Relaxed structures: VFe4Al3

In VFe4Al3, one Fe atom in 16 (14-fold site) was replaced by Co, Cu or Pt. All runs used one cell of 32 atoms, in which the atoms and the lattice relaxed.

VFe4Al3 (P4/mmm), spin-polarized, relaxed in PBEsol:
{"group": "P4/mmm", "cell": {"a": 2.833, "c": 11.368}, "sites": [["Al", "1b", 0, 0, 0.5], ["Al", "2g", 0, 0, 0.2496], ["Fe", "2h", 0.5, 0.5, 0.1186], ["Fe", "2h", 0.5, 0.5, 0.3753], ["V", "1a", 0, 0, 0]]}

Co substituting for Fe (14-fold site) in VFe4Al3 (P4/mmm), 1 in 16, spin-polarized, relaxed in PBEsol:
{"group": "I4mm", "cell": {"a": 5.669, "c": 22.719}, "sites": [["Al", "8c", 0.2492, 0.2492, 0.8753], ["Al", "8c", 0.2495, 0.2495, 0.1247], ["Al", "8c", 0.2498, 0.2498, 0.4999], ["Co", "2a", 0, 0, 0.3108], ["Fe", "2a", 0, 0, 0.0621], ["Fe", "2a", 0, 0, 0.1918], ["Fe", "2a", 0, 0, 0.4377], ["Fe", "2a", 0, 0, 0.5624], ["Fe", "2a", 0, 0, 0.691], ["Fe", "2a", 0, 0, 0.8092], ["Fe", "2a", 0, 0, 0.9379], ["Fe", "4b", 0, 0.5, 0.0623], ["Fe", "4b", 0, 0.5, 0.1907], ["Fe", "4b", 0, 0.5, 0.3091], ["Fe", "4b", 0, 0.5, 0.4375], ["V", "8c", 0.2489, 0.2489, 0.7495]]}

Cu substituting for Fe (14-fold site) in VFe4Al3 (P4/mmm), 1 in 16, spin-polarized, relaxed in PBEsol:
{"group": "I4mm", "cell": {"a": 5.684, "c": 22.729}, "sites": [["Al", "8c", 0.2443, 0.2443, 0.8765], ["Al", "8c", 0.2492, 0.2492, 0.124], ["Al", "8c", 0.2499, 0.2499, 0.0001], ["Cu", "2a", 0, 0, 0.3154], ["Fe", "2a", 0, 0, 0.0621], ["Fe", "2a", 0, 0, 0.193], ["Fe", "2a", 0, 0, 0.4379], ["Fe", "2a", 0, 0, 0.5623], ["Fe", "2a", 0, 0, 0.6906], ["Fe", "2a", 0, 0, 0.8086], ["Fe", "2a", 0, 0, 0.939], ["Fe", "4b", 0, 0.5, 0.0624], ["Fe", "4b", 0, 0.5, 0.1899], ["Fe", "4b", 0, 0.5, 0.3081], ["Fe", "4b", 0, 0.5, 0.4374], ["V", "8c", 0.2481, 0.2481, 0.7484]]}

Pt substituting for Fe (14-fold site) in VFe4Al3 (P4/mmm), 1 in 16, spin-polarized, relaxed in PBEsol:
{"group": "I4mm", "cell": {"a": 5.701, "c": 22.813}, "sites": [["Al", "8c", 0.2412, 0.2412, 0.8779], ["Al", "8c", 0.2485, 0.2485, 0.5005], ["Al", "8c", 0.2489, 0.2489, 0.1234], ["Fe", "2a", 0, 0, 0.0618], ["Fe", "2a", 0, 0, 0.1913], ["Fe", "2a", 0, 0, 0.438], ["Fe", "2a", 0, 0, 0.5625], ["Fe", "2a", 0, 0, 0.6896], ["Fe", "2a", 0, 0, 0.8079], ["Fe", "2a", 0, 0, 0.9407], ["Fe", "4b", 0, 0.5, 0.0623], ["Fe", "4b", 0, 0.5, 0.1898], ["Fe", "4b", 0, 0.5, 0.3083], ["Fe", "4b", 0, 0.5, 0.4386], ["Pt", "2a", 0, 0, 0.3148], ["V", "8c", 0.245, 0.245, 0.7471]]}
